Relaxed structures: Ni4Zn

One point defect at a time was put into Ni4Zn: Ni vacancy (next to 12 Ni); Zn-on-Ni antisite (next to 9 Ni and 3 Zn); Zn vacancy. The perfect cell has 35 atoms. Its lattice was held, and the atoms relaxed.

Ni4Zn (R-3m), spin-polarized, relaxed in PBEsol:
{"group": "R-3m", "cell": {"a": 2.496, "c": 30.091}, "sites": [["Ni", "6c", 0, 0, 0.1995], ["Ni", "6c", 0, 0, 0.4015], ["Zn", "3a", 0, 0, 0]]}

A neutral Ni vacancy (next to 12 Ni) in Ni4Zn (R-3m), 35-atom cell, spin-polarized, relaxed in PBEsol:
{"group": "R3", "cell": {"a": 6.604, "c": 30.091}, "sites": [["Ni", "3a", 0, 0, 0.4016], ["Ni", "3a", 0, 0, 0.5983], ["Ni", "3a", 0, 0, 0.8007], ["Ni", "9b", 0.0469, 0.8128, 0.2641], ["Ni", "9b", 0.0472, 0.8091, 0.4676], ["Ni", "9b", 0.0475, 0.8094, 0.0684], ["Ni", "9b", 0.0488, 0.8091, 0.8661], ["Ni", "9b", 0.1415, 0.4283, 0.5982], ["Ni", "9b", 0.1421, 0.4284, 0.4016], ["Ni", "9b", 0.1429, 0.4262, 0.1994], ["Ni", "9b", 0.1459, 0.4314, 0.8016], ["Zn", "3a", 0, 0, 0.0002], ["Zn", "9b", 0.0466, 0.8087, 0.6664], ["Zn", "9b", 0.1428, 0.4285, 0.9998]]}

A neutral Ni vacancy (next to 12 Ni) in Ni4Zn (R-3m), 35-atom cell, spin-polarized, relaxed in r2SCAN (doubtful):
{"group": "R3", "cell": {"a": 6.623, "c": 30.282}, "sites": [["Ni", "3a", 0, 0, 0.199], ["Ni", "3a", 0, 0, 0.4019], ["Ni", "3a", 0, 0, 0.5978], ["Ni", "9b", 0.0461, 0.2384, 0.0688], ["Ni", "9b", 0.0476, 0.2382, 0.2646], ["Ni", "9b", 0.0485, 0.2355, 0.8651], ["Ni", "9b", 0.0502, 0.2407, 0.4673], ["Ni", "9b", 0.1413, 0.713, 0.1989], ["Ni", "9b", 0.1417, 0.7152, 0.8006], ["Ni", "9b", 0.143, 0.7145, 0.5981], ["Ni", "9b", 0.1468, 0.7137, 0.403], ["Zn", "3a", 0, 0, 0], ["Zn", "9b", 0.0475, 0.2381, 0.6667], ["Zn", "9b", 0.1422, 0.7134, 0.0003]]}

A neutral Zn-on-Ni antisite (next to 9 Ni and 3 Zn) in Ni4Zn (R-3m), 35-atom cell, spin-polarized, relaxed in PBEsol:
{"group": "R3", "cell": {"a": 6.604, "c": 30.091}, "sites": [["Ni", "3a", 0, 0, 0.313], ["Ni", "3a", 0, 0, 0.5147], ["Ni", "3a", 0, 0, 0.9134], ["Ni", "9b", 0.0466, 0.8097, 0.7822], ["Ni", "9b", 0.0476, 0.8097, 0.9793], ["Ni", "9b", 0.0488, 0.8063, 0.1826], ["Ni", "9b", 0.0503, 0.8119, 0.5806], ["Ni", "9b", 0.142, 0.4298, 0.1155], ["Ni", "9b", 0.142, 0.429, 0.5147], ["Ni", "9b", 0.1433, 0.4291, 0.914], ["Ni", "9b", 0.1443, 0.4286, 0.3126], ["Zn", "3a", 0, 0, 0.1182], ["Zn", "3a", 0, 0, 0.7143], ["Zn", "9b", 0.0466, 0.8087, 0.381], ["Zn", "9b", 0.1405, 0.4258, 0.713]]}

A neutral Zn-on-Ni antisite (next to 9 Ni and 3 Zn) in Ni4Zn (R-3m), 35-atom cell, spin-polarized, relaxed in r2SCAN (doubtful):
{"group": "R3", "cell": {"a": 6.623, "c": 30.282}, "sites": [["Ni", "3a", 0, 0, 0.0868], ["Ni", "3a", 0, 0, 0.4852], ["Ni", "3a", 0, 0, 0.6874], ["Ni", "9b", 0.0447, 0.2365, 0.5507], ["Ni", "9b", 0.0462, 0.2374, 0.1519], ["Ni", "9b", 0.0475, 0.2375, 0.7528], ["Ni", "9b", 0.0491, 0.2382, 0.3544], ["Ni", "9b", 0.1402, 0.7158, 0.484], ["Ni", "9b", 0.1427, 0.7129, 0.884], ["Ni", "9b", 0.1429, 0.714, 0.6877], ["Ni", "9b", 0.1455, 0.7169, 0.0862], ["Zn", "3a", 0, 0, 0.2856], ["Zn", "3a", 0, 0, 0.8821], ["Zn", "9b", 0.048, 0.2409, 0.9537], ["Zn", "9b", 0.1421, 0.7133, 0.2856]]}

A neutral Zn vacancy in Ni4Zn (R-3m), 35-atom cell, spin-polarized, relaxed in PBEsol:
{"group": "R-3", "cell": {"a": 6.604, "c": 30.091}, "sites": [["Ni", "6c", 0, 0, 0.1997], ["Ni", "6c", 0, 0, 0.4006], ["Ni", "18f", 0.0471, 0.8113, 0.0683], ["Ni", "18f", 0.0473, 0.8095, 0.4671], ["Ni", "18f", 0.0474, 0.8086, 0.2658], ["Ni", "18f", 0.0475, 0.8093, 0.8661], ["Zn", "18f", 0.0568, 0.8067, 0.6668]]}

A neutral Zn vacancy in Ni4Zn (R-3m), 35-atom cell, spin-polarized, relaxed in r2SCAN (doubtful):
{"group": "R-3", "cell": {"a": 6.623, "c": 30.282}, "sites": [["Ni", "6c", 0, 0, 0.1997], ["Ni", "6c", 0, 0, 0.401], ["Ni", "18f", 0.047, 0.2388, 0.2655], ["Ni", "18f", 0.0473, 0.2378, 0.4672], ["Ni", "18f", 0.0474, 0.2361, 0.0686], ["Ni", "18f", 0.0474, 0.2381, 0.866], ["Zn", "18f", 0.0562, 0.2497, 0.6668]]}
